Relaxed structures: VMo2

In VMo2, every Mo atom was replaced by Cr, Mn or W. Each began in the structure of VMo2, and the atoms and the lattice relaxed within its symmetry.

VMo2 (C2/m), relaxed in HSE06:
{"group": "C2/m", "cell": {"a": 9.225, "b": 4.347, "c": 5.28, "beta": 124.5}, "sites": [["Mo", "4i", 0.0004, 0.5, 0.2475], ["Mo", "4i", 0.1669, 0, 0.7498], ["V", "4i", 0.1678, 0, 0.2547]]}

VCr2 (C2/m), relaxed in r2SCAN:
{"group": "C2/m", "cell": {"a": 8.637, "b": 4.058, "c": 4.946, "beta": 124.82}, "sites": [["Cr", "4i", 0.0049, 0.5, 0.7559], ["Cr", "4i", 0.164, 0, 0.749], ["V", "4i", 0.1697, 0, 0.2551]]}

VCr2 (C2/m), relaxed in PBEsol:
{"group": "C2/m", "cell": {"a": 8.583, "b": 4.035, "c": 4.929, "beta": 125.04}, "sites": [["Cr", "4i", 0.0037, 0.5, 0.7542], ["Cr", "4i", 0.1646, 0, 0.7491], ["V", "4i", 0.1691, 0, 0.2536]]}

VCr2 (C2/m), relaxed in r2SCAN+rVV10:
{"group": "C2/m", "cell": {"a": 8.616, "b": 4.048, "c": 4.935, "beta": 124.82}, "sites": [["Cr", "4i", 0.0048, 0.5, 0.7557], ["Cr", "4i", 0.1641, 0, 0.749], ["V", "4i", 0.1697, 0, 0.255]]}

VCr2 (C2/m), relaxed in HSE06:
{"group": "C2/m", "cell": {"a": 8.597, "b": 3.97, "c": 4.852, "beta": 122.27}, "sites": [["Cr", "4i", 0.0058, 0.5, 0.7586], ["Cr", "4i", 0.1631, 0, 0.749], ["V", "4i", 0.1698, 0, 0.2574]]}

VMn2 (C2/m), spin-polarized, relaxed in PBEsol:
{"group": "C2/m", "cell": {"a": 8.442, "b": 3.951, "c": 4.864, "beta": 124.96}, "sites": [["Mn", "4i", 0.0096, 0.5, 0.2639], ["Mn", "4i", 0.1663, 0, 0.749], ["V", "4i", 0.1687, 0, 0.2446]]}

VMn2 (C2/m), spin-polarized, relaxed in r2SCAN+rVV10 (doubtful):
{"group": "C2/m", "cell": {"a": 9.058, "b": 4.226, "c": 5.22, "beta": 123.75}, "sites": [["Mn", "4i", 0.0137, 0.5, 0.2617], ["Mn", "4i", 0.1752, 0, 0.7472], ["V", "4i", 0.1706, 0, 0.245]]}

VW2 (C2/m), relaxed in PBEsol:
{"group": "C2/m", "cell": {"a": 9.265, "b": 4.36, "c": 5.35, "beta": 125.08}, "sites": [["V", "4i", 0.1664, 0, 0.2504], ["W", "4i", 0.0018, 0.5, 0.2504], ["W", "4i", 0.1678, 0, 0.7501]]}

VW2 (C2/m), relaxed in r2SCAN+rVV10:
{"group": "C2/m", "cell": {"a": 9.291, "b": 4.371, "c": 5.359, "beta": 124.96}, "sites": [["V", "4i", 0.1665, 0, 0.2507], ["W", "4i", 0.0014, 0.5, 0.25], ["W", "4i", 0.1676, 0, 0.75]]}

VW2 (C2/m), relaxed in HSE06:
{"group": "C2/m", "cell": {"a": 9.296, "b": 4.348, "c": 5.368, "beta": 124.74}, "sites": [["V", "4i", 0.1665, 0, 0.2509], ["W", "4i", 0.0021, 0.5, 0.2504], ["W", "4i", 0.1682, 0, 0.7501]]}

VMn2 (C2/m), held on the lattice of VMo2, spin-polarized, relaxed in r2SCAN (doubtful):
{"group": "C2/m", "cell": {"a": 9.279, "b": 4.363, "c": 5.347, "beta": 124.96}, "sites": [["Mn", "4i", 0.0129, 0.5, 0.26], ["Mn", "4i", 0.1766, 0, 0.7483], ["V", "4i", 0.1715, 0, 0.2454]]}

VMn2 (C2/m), held on the lattice of VMo2, spin-polarized, relaxed in PBEsol (doubtful):
{"group": "C2/m", "cell": {"a": 9.215, "b": 4.337, "c": 5.311, "beta": 125.01}, "sites": [["Mn", "4i", 0.0223, 0.5, 0.2737], ["Mn", "4i", 0.1743, 0, 0.7437], ["V", "4i", 0.1716, 0, 0.25]]}

VMn2 (C2/m), held on the lattice of VMo2, spin-polarized, relaxed in r2SCAN+rVV10 (doubtful):
{"group": "C2/m", "cell": {"a": 9.257, "b": 4.353, "c": 5.335, "beta": 124.98}, "sites": [["Mn", "4i", 0.013, 0.5, 0.2603], ["Mn", "4i", 0.1763, 0, 0.7479], ["V", "4i", 0.1713, 0, 0.2451]]}
